Relaxed structures: Ga8As7Sb

In Ga8As7Sb, every As atom was replaced by N or P. Each began in the structure of Ga8As7Sb, and the atoms and the lattice relaxed within its symmetry.

Ga8N7Sb (I-42m), relaxed in PBEsol (VASP):
{"group": "I-42m", "cell": {"a": 4.728, "c": 18.608}, "sites": [["Ga", "8i", 0.2124, 0.2124, 0.0769], ["Ga", "8i", 0.2402, 0.2402, 0.3067], ["N", "2a", 0, 0, 0], ["N", "4e", 0, 0, 0.2462], ["N", "8h", 0, 0.5, 0.1363], ["Sb", "2b", 0, 0, 0.5]]}

Ga8P7Sb (I-42m), relaxed in PBEsol (VASP):
{"group": "I-42m", "cell": {"a": 5.522, "c": 22.05}, "sites": [["Ga", "8i", 0.2337, 0.2337, 0.0676], ["Ga", "8i", 0.2435, 0.2435, 0.3107], ["P", "2a", 0, 0, 0], ["P", "4e", 0, 0, 0.2473], ["P", "8h", 0, 0.5, 0.1284], ["Sb", "2b", 0, 0, 0.5]]}

Ga8P7Sb (I-42m), held on the lattice of Ga8As7Sb, relaxed in r2SCAN (VASP):
{"group": "I-42m", "cell": {"a": 5.73, "c": 22.894}, "sites": [["Ga", "8i", 0.2351, 0.2351, 0.0671], ["Ga", "8i", 0.245, 0.245, 0.3108], ["P", "2a", 0, 0, 0], ["P", "4e", 0, 0, 0.2482], ["P", "8h", 0, 0.5, 0.1282], ["Sb", "2b", 0, 0, 0.5]]}

Ga8P7Sb (I-42m), held on the lattice of Ga8As7Sb, relaxed in PBEsol (VASP):
{"group": "I-42m", "cell": {"a": 5.723, "c": 22.858}, "sites": [["Ga", "8i", 0.235, 0.235, 0.0673], ["Ga", "8i", 0.2449, 0.2449, 0.3108], ["P", "2a", 0, 0, 0], ["P", "4e", 0, 0, 0.2481], ["P", "8h", 0, 0.5, 0.1283], ["Sb", "2b", 0, 0, 0.5]]}
